Computed properties of ScIn2GaAl3N7 (Cm)

This crystal was derived from ScGa3Al3N7 (Cm; itself made from AlN by substitution) by replacing 66.7% of the Ga by In in an ordered pattern.

We optimised the atoms and lattice with plane-wave r2SCAN in VASP, keeping the symmetry. We then ran the hybrid HSE06 (VASP) on the result. For comparison we relaxed it with PBEsol (Quantum ESPRESSO).

Computing times, on virtual CPUs of a shared Intel Xeon server
Method | k-points | One run
r2SCAN (VASP) | 9×9×3 | not given
PBEsol (Quantum ESPRESSO) | 9×9×3 | 5.7 min on 8 CPUs
MS0 (VASP) | 9×9×3 | not given
HSE06 (VASP) | 5×5×2 | not given
One run is the wall time to compute the 14-atom cell from scratch, at fixed geometry with those k-points, plus any analysis of its bands, orbitals and charges, which differs between methods.

Band gap (eV): r2SCAN gives 2.03, HSE06 gives 2.75, PBEsol gives 1.59
Formation energy (eV/atom): r2SCAN gives −1.052, PBEsol gives −0.927
Volume per atom (Å³): r2SCAN gives 12.45, PBEsol gives 12.38
Harmonic-mean electron mass (m_e): r2SCAN gives 0.261
Harmonic-mean hole mass (m_e): r2SCAN gives 0.92

In r2SCAN the gap is indirect; the valence edge is mainly N p.

At 0 K, the machine-learned potential MACE-MPA-0 finds no imaginary vibration in a supercell of 56 atoms. Its r2SCAN energy of mixing from ScGa3Al3N7 and ScIn3Al3N7 in the Cm structure is +4 meV/atom.

The crystal is monoclinic (Cm). Its primitive cell in fractional coordinates:
a, b, c = 5.688, 5.688, 9.85 Å; α, β, γ = 95.24°, 95.24°, 33.34°
N 0.4721 0.4721 0.1329
N 0.0508 0.0508 0.3987
N 0.6042 0.6042 0.673
N 0.1896 0.1896 0.9355
N 0.7364 0.7364 0.2473
N 0.3094 0.3094 0.5551
N 0.8857 0.8857 0.8125
Al 0.5755 0.5755 0.2975
Al 0.1391 0.1391 0.5763
Al 0.7145 0.7145 0.8389
Sc 0.2826 0.2826 0.136
In 0.0051 0.0051 0.9993
In 0.857 0.857 0.4323
Ga 0.428 0.428 0.7147